Relaxed structures: MoAsI

A uniaxial stress strained MoAsI along [1-100]. Positive strain is tensile. Indices refer to the conventional cell of the ordered crystal (R3m). The atoms and the rest of the lattice relaxed, so that the only stress is the imposed one.

MoAsI (R3m), -1% uniaxial strain along [1-100], relaxed in PBE+D3(BJ) (VASP):
{"group": "Cm", "cell": {"a": 5.837, "b": 3.412, "c": 6.663, "beta": 107.2}, "sites": [["As", "2a", 0.4257, 0, 0.2752], ["I", "2a", 0.2364, 0, 0.7133], ["Mo", "2a", 0.1735, 0.5, 0.0185]]}

MoAsI (R3m), +1% uniaxial strain along [1-100], relaxed in PBE+D3(BJ) (VASP):
{"group": "Cm", "cell": {"a": 5.955, "b": 3.397, "c": 6.635, "beta": 107.2}, "sites": [["As", "2a", 0.0756, 0.5, 0.7254], ["I", "2a", 0.2609, 0.5, 0.2862], ["Mo", "2a", 0.3278, 0, 0.9815]]}

MoAsI (R3m), +2% uniaxial strain along [1-100], relaxed in PBE+D3(BJ) (VASP):
{"group": "Cm", "cell": {"a": 6.014, "b": 3.39, "c": 6.621, "beta": 107.22}, "sites": [["As", "2a", 0.0762, 0.5, 0.7257], ["I", "2a", 0.2597, 0.5, 0.2859], ["Mo", "2a", 0.3284, 0, 0.9815]]}

MoAsI (R3m), +2% uniaxial strain along [1-100], other dimensions held, relaxed in PBE+D3(BJ) (VASP):
{"group": "Cm", "cell": {"a": 6.014, "b": 3.404, "c": 6.66, "beta": 107.52}, "sites": [["As", "2a", 0.0751, 0.5, 0.7268], ["I", "2a", 0.2611, 0.5, 0.2846], ["Mo", "2a", 0.3282, 0, 0.9817]]}
